Relaxed structures: InGa2P2As

In InGa2P2As, every P atom was replaced by N or Sb. Each began in the structure of InGa2P2As, and the atoms and the lattice relaxed within its symmetry.

InGa2N2As (Cm), relaxed in PBEsol (VASP):
{"group": "Cm", "cell": {"a": 11.583, "b": 3.547, "c": 5.091, "beta": 114.45}, "sites": [["As", "2a", 0.1567, 0, 0.418], ["Ga", "2a", 0.1665, 0.5, 0.7379], ["Ga", "2a", 0.4796, 0.5, 0.946], ["In", "2a", 0.3585, 0, 0.3228], ["N", "2a", 0.0024, 0.5, 0.771], ["N", "2a", 0.3363, 0.5, 0.0542]]}
